Relaxed structures: PtCu6

One point defect at a time was put into PtCu6: Cu vacancy (site 1 of 3); Pt-on-Cu antisite (site 2 of 3); Pt vacancy. The perfect cell has 28 atoms. Its lattice was held, and the atoms relaxed.

A neutral Cu vacancy (site 1 of 3) in PtCu6 (R-3m), 28-atom cell, relaxed in r2SCAN:
{"group": "R3m", "cell": {"a": 8.172, "c": 17.605}, "sites": [["Cu", "3a", 0, 0, 0.0703], ["Cu", "3a", 0, 0, 0.2213], ["Cu", "3a", 0, 0, 0.3595], ["Cu", "3a", 0, 0, 0.7692], ["Cu", "3a", 0, 0, 0.925], ["Cu", "9b", 0.0002, 0.5001, 0.6441], ["Cu", "9b", 0.0044, 0.5022, 0.0737], ["Cu", "9b", 0.0121, 0.5061, 0.3536], ["Cu", "9b", 0.1674, 0.3348, 0.1155], ["Cu", "9b", 0.1681, 0.3362, 0.5518], ["Cu", "9b", 0.1714, 0.3428, 0.2639], ["Pt", "3a", 0, 0, 0.5078], ["Pt", "9b", 0.002, 0.501, 0.4982]]}

A neutral Cu vacancy (site 1 of 3) in PtCu6 (R-3m), 28-atom cell, relaxed in PBEsol:
{"group": "R3m", "cell": {"a": 8.139, "c": 17.53}, "sites": [["Cu", "3a", 0, 0, 0.07], ["Cu", "3a", 0, 0, 0.2208], ["Cu", "3a", 0, 0, 0.3593], ["Cu", "3a", 0, 0, 0.7686], ["Cu", "3a", 0, 0, 0.9239], ["Cu", "9b", 0.001, 0.5005, 0.6442], ["Cu", "9b", 0.0051, 0.5026, 0.0742], ["Cu", "9b", 0.0141, 0.507, 0.3536], ["Cu", "9b", 0.1672, 0.3344, 0.1159], ["Cu", "9b", 0.168, 0.336, 0.5517], ["Cu", "9b", 0.1714, 0.3429, 0.264], ["Pt", "3a", 0, 0, 0.5077], ["Pt", "9b", 0.0024, 0.5012, 0.4982]]}

A neutral Pt-on-Cu antisite (site 2 of 3) in PtCu6 (R-3m), 28-atom cell, relaxed in r2SCAN:
{"group": "R3m", "cell": {"a": 8.172, "c": 17.605}, "sites": [["Cu", "3a", 0, 0, 0.0707], ["Cu", "3a", 0, 0, 0.2192], ["Cu", "3a", 0, 0, 0.3521], ["Cu", "3a", 0, 0, 0.6368], ["Cu", "3a", 0, 0, 0.928], ["Cu", "9b", 0.0011, 0.5005, 0.2194], ["Cu", "9b", 0.0025, 0.5013, 0.9281], ["Cu", "9b", 0.0026, 0.5013, 0.7818], ["Cu", "9b", 0.0039, 0.502, 0.6463], ["Cu", "9b", 0.0043, 0.5021, 0.3573], ["Cu", "9b", 0.0125, 0.5062, 0.071], ["Pt", "3a", 0, 0, 0.4963], ["Pt", "3a", 0, 0, 0.7757], ["Pt", "9b", 0.1703, 0.3406, 0.8365]]}

A neutral Pt-on-Cu antisite (site 2 of 3) in PtCu6 (R-3m), 28-atom cell, relaxed in PBEsol:
{"group": "R3m", "cell": {"a": 8.139, "c": 17.53}, "sites": [["Cu", "3a", 0, 0, 0.07], ["Cu", "3a", 0, 0, 0.2176], ["Cu", "3a", 0, 0, 0.3509], ["Cu", "3a", 0, 0, 0.6359], ["Cu", "3a", 0, 0, 0.9268], ["Cu", "9b", 0.0024, 0.5012, 0.2195], ["Cu", "9b", 0.0038, 0.5019, 0.9282], ["Cu", "9b", 0.0039, 0.5019, 0.7824], ["Cu", "9b", 0.0051, 0.5026, 0.6466], ["Cu", "9b", 0.0056, 0.5028, 0.3576], ["Cu", "9b", 0.0135, 0.5067, 0.0717], ["Pt", "3a", 0, 0, 0.4953], ["Pt", "3a", 0, 0, 0.7751], ["Pt", "9b", 0.1695, 0.3389, 0.8368]]}

A neutral Pt vacancy in PtCu6 (R-3m), 28-atom cell, relaxed in r2SCAN (doubtful: the result may have an error that comes from the set-up or the analysis):
{"group": "R-3m", "cell": {"a": 8.172, "c": 17.605}, "sites": [["Cu", "6c", 0, 0, 0.1334], ["Cu", "6c", 0, 0, 0.2771], ["Cu", "6c", 0, 0, 0.4256], ["Cu", "18h", 0.0016, 0.5008, 0.8523], ["Cu", "18h", 0.005, 0.5025, 0.43], ["Cu", "18h", 0.0244, 0.5122, 0.7125], ["Pt", "9e", 0, 0.5, 0]]}

A neutral Pt vacancy in PtCu6 (R-3m), 28-atom cell, relaxed in PBEsol (doubtful: the result may have an error that comes from the set-up or the analysis):
{"group": "R-3m", "cell": {"a": 8.139, "c": 17.53}, "sites": [["Cu", "6c", 0, 0, 0.1331], ["Cu", "6c", 0, 0, 0.2771], ["Cu", "6c", 0, 0, 0.4249], ["Cu", "18h", 0.0014, 0.5007, 0.8523], ["Cu", "18h", 0.0055, 0.5028, 0.43], ["Cu", "18h", 0.0252, 0.5126, 0.7123], ["Pt", "9e", 0, 0.5, 0]]}
